Tetragonal LaRh2Cu4 from first principles

The starting structure is a calculated one from the Alexandria database (agm005942602).

Method
Our DFT code relaxed the cell in r2SCAN, with our DFT code's soft PAW datasets, plane waves to 500 eV, Gaussian smearing of 0.1 eV. A copy was also relaxed with the hybrid HSE06 (our DFT code).

Computing times, on virtual CPUs of a shared AMD EPYC server
Method | k-points | One run
r2SCAN (our DFT code) | 9×9×9 | 41 s on 1 CPU
r2SCAN-L (VASP) | 9×9×9 | not given
r2SCAN+SOC (our DFT code) | 9×9×9 | 77 s on 2 CPUs
HSE06 (our DFT code) | 7×7×7 | 48 s on 6 CPUs
PBEsol+DMFT (w2dynamics) | 10×10×10 | not given
One run is the wall time to compute the 7-atom cell from scratch, at fixed geometry with those k-points, plus any analysis of its bands, orbitals and charges, which differs between methods. DMFT's k-points and times are for primitive cells, which can have fewer atoms, and one run covers its bands and all the iterations of its loop.

The resistivity is only the part that phonons cause in a perfect, ordered crystal, by the Boltzmann equation with harmonic phonons and no thermal expansion. In tests, half of 74 compounds measured 1.1 to 2 times r2SCAN's value, or 1.2 to 2.1 times PBEsol's, in part from their defects. A quarter measured more, carbides often several times as much, and a few about a third less than was computed. With a mean free path under about 3 nm a real metal's resistivity begins to saturate. That is left out, and may be why PBEsol puts titanium's and vanadium's about 25% high. Vanadium's is 60% high in r2SCAN, which makes its coupling too strong. The mean over directions is the inverse of the mean conductivity, and is near a polycrystal's value. HSE06 tends to make a metal's bands too wide and its moments too large, so a GGA is often nearer to measurement.

Properties
Formation energy (eV/atom): r2SCAN gives −0.193, HSE06 gives −0.214
Volume per atom (Å³): r2SCAN gives 15.15, HSE06 gives 15.37
Resistivity from phonons at 300 K (mean over directions), in μΩ cm: r2SCAN gives 42.9

It has no band gap in r2SCAN, and the states at the Fermi level are mainly Rh d. It has none in HSE06 either. Dynamical mean-field theory (PBEsol+DMFT in w2dynamics; U = 4.5 eV and J = 0.67 eV on Rh d; no 4f states) describes the paramagnet at 600 K. Such results depend on U and J. The paramagnet is a Fermi liquid. It has a mass enhancement of 1.2 and no large unscreened d moment.

Stability
At 0 K, r2SCAN finds no imaginary vibration in a supercell of 56 atoms, though HSE06 finds it unstable, with imaginary vibration at the zone centre (down to 103i cm⁻¹).

Structure
The crystal is tetragonal (I4/mmm). Its primitive cell in extended XYZ format, in Å:
7
Lattice="-3.1931 3.1931 2.5997 3.1931 -3.1931 2.5997 3.1931 3.1931 -2.5997" pbc="T T T"
Cu 1.969 1.969 0
Cu 1.224 1.224 2.6
Cu 1.224 -1.224 2.6
Cu -1.224 1.224 2.6
Rh 0 3.193 1.3
Rh 3.193 0 1.3
La 0 0 0